Relaxed structures: V

In pure V, one V atom in 32 was replaced by Li, Zn or Pd. All runs used one cell of 32 atoms, in which the atoms and the lattice relaxed.

V (Im-3m), relaxed in r2SCAN+D3(BJ)-ATM:
{"group": "Im-3m", "cell": {"a": 2.971}, "sites": [["V", "2a", 0, 0, 0]]}

Li substituting for V in V (Im-3m), 1 in 32, relaxed in r2SCAN:
{"group": "Fm-3m", "cell": {"a": 11.93}, "sites": [["Li", "4a", 0, 0, 0], ["V", "4b", 0, 0, 0.5], ["V", "8c", 0.25, 0.25, 0.25], ["V", "24d", 0, 0.25, 0.25], ["V", "24e", 0, 0, 0.2541], ["V", "32f", 0.1259, 0.1259, 0.3741], ["V", "32f", 0.1263, 0.1263, 0.1263]]}

Li substituting for V in V (Im-3m), 1 in 32, relaxed in PBEsol:
{"group": "Fm-3m", "cell": {"a": 11.834}, "sites": [["Li", "4a", 0, 0, 0], ["V", "4b", 0, 0, 0.5], ["V", "8c", 0.25, 0.25, 0.25], ["V", "24d", 0, 0.25, 0.25], ["V", "24e", 0, 0, 0.2532], ["V", "32f", 0.1257, 0.1257, 0.3743], ["V", "32f", 0.1265, 0.1265, 0.1265]]}

Li substituting for V in V (Im-3m), 1 in 32, relaxed in r2SCAN+D3(BJ)-ATM:
{"group": "Fm-3m", "cell": {"a": 11.882}, "sites": [["Li", "4a", 0, 0, 0], ["V", "4b", 0, 0, 0.5], ["V", "8c", 0.25, 0.25, 0.25], ["V", "24d", 0, 0.25, 0.25], ["V", "24e", 0, 0, 0.2538], ["V", "32f", 0.1259, 0.1259, 0.3741], ["V", "32f", 0.126, 0.126, 0.126]]}

Li substituting for V in V (Im-3m), 1 in 32, relaxed in HSE06:
{"group": "Fm-3m", "cell": {"a": 11.867}, "sites": [["Li", "4a", 0, 0, 0], ["V", "4b", 0, 0, 0.5], ["V", "8c", 0.25, 0.25, 0.25], ["V", "24d", 0, 0.25, 0.25], ["V", "24e", 0, 0, 0.2566], ["V", "32f", 0.1257, 0.1257, 0.3743], ["V", "32f", 0.1273, 0.1273, 0.1273]]}

Zn substituting for V in V (Im-3m), 1 in 32, relaxed in r2SCAN:
{"group": "Fm-3m", "cell": {"a": 11.933}, "sites": [["V", "4b", 0, 0, 0.5], ["V", "8c", 0.25, 0.25, 0.25], ["V", "24d", 0, 0.25, 0.25], ["V", "24e", 0, 0, 0.2513], ["V", "32f", 0.125, 0.125, 0.375], ["V", "32f", 0.1277, 0.1277, 0.1277], ["Zn", "4a", 0, 0, 0]]}

Zn substituting for V in V (Im-3m), 1 in 32, relaxed in PBEsol:
{"group": "Fm-3m", "cell": {"a": 11.839}, "sites": [["V", "4b", 0, 0, 0.5], ["V", "8c", 0.25, 0.25, 0.25], ["V", "24d", 0, 0.25, 0.25], ["V", "24e", 0, 0, 0.2505], ["V", "32f", 0.1249, 0.1249, 0.3751], ["V", "32f", 0.1278, 0.1278, 0.1278], ["Zn", "4a", 0, 0, 0]]}

Zn substituting for V in V (Im-3m), 1 in 32, relaxed in r2SCAN+D3(BJ)-ATM:
{"group": "Fm-3m", "cell": {"a": 11.887}, "sites": [["V", "4b", 0, 0, 0.5], ["V", "8c", 0.25, 0.25, 0.25], ["V", "24d", 0, 0.25, 0.25], ["V", "24e", 0, 0, 0.2506], ["V", "32f", 0.1248, 0.1248, 0.3752], ["V", "32f", 0.1278, 0.1278, 0.1278], ["Zn", "4a", 0, 0, 0]]}

Zn substituting for V in V (Im-3m), 1 in 32, relaxed in HSE06:
{"group": "Fm-3m", "cell": {"a": 11.875}, "sites": [["V", "4b", 0, 0, 0.5], ["V", "8c", 0.25, 0.25, 0.25], ["V", "24d", 0, 0.25, 0.25], ["V", "24e", 0, 0, 0.2542], ["V", "32f", 0.1244, 0.1244, 0.3756], ["V", "32f", 0.129, 0.129, 0.129], ["Zn", "4a", 0, 0, 0]]}

Pd substituting for V in V (Im-3m), 1 in 32, relaxed in r2SCAN:
{"group": "Fm-3m", "cell": {"a": 11.938}, "sites": [["Pd", "4a", 0, 0, 0], ["V", "4b", 0, 0, 0.5], ["V", "8c", 0.25, 0.25, 0.25], ["V", "24d", 0, 0.25, 0.25], ["V", "24e", 0, 0, 0.2524], ["V", "32f", 0.1246, 0.1246, 0.3754], ["V", "32f", 0.1277, 0.1277, 0.1277]]}

Pd substituting for V in V (Im-3m), 1 in 32, relaxed in PBEsol:
{"group": "Fm-3m", "cell": {"a": 11.844}, "sites": [["Pd", "4a", 0, 0, 0], ["V", "4b", 0, 0, 0.5], ["V", "8c", 0.25, 0.25, 0.25], ["V", "24d", 0, 0.25, 0.25], ["V", "24e", 0, 0, 0.2519], ["V", "32f", 0.1246, 0.1246, 0.3754], ["V", "32f", 0.1278, 0.1278, 0.1278]]}

Pd substituting for V in V (Im-3m), 1 in 32, relaxed in r2SCAN+D3(BJ)-ATM:
{"group": "Fm-3m", "cell": {"a": 11.893}, "sites": [["Pd", "4a", 0, 0, 0], ["V", "4b", 0, 0, 0.5], ["V", "8c", 0.25, 0.25, 0.25], ["V", "24d", 0, 0.25, 0.25], ["V", "24e", 0, 0, 0.252], ["V", "32f", 0.1245, 0.1245, 0.3755], ["V", "32f", 0.1277, 0.1277, 0.1277]]}

Pd substituting for V in V (Im-3m), 1 in 32, relaxed in HSE06:
{"group": "Fm-3m", "cell": {"a": 11.873}, "sites": [["Pd", "4a", 0, 0, 0], ["V", "4b", 0, 0, 0.5], ["V", "8c", 0.25, 0.25, 0.25], ["V", "24d", 0, 0.25, 0.25], ["V", "24e", 0, 0, 0.2545], ["V", "32f", 0.1238, 0.1238, 0.3762], ["V", "32f", 0.1285, 0.1285, 0.1285]]}
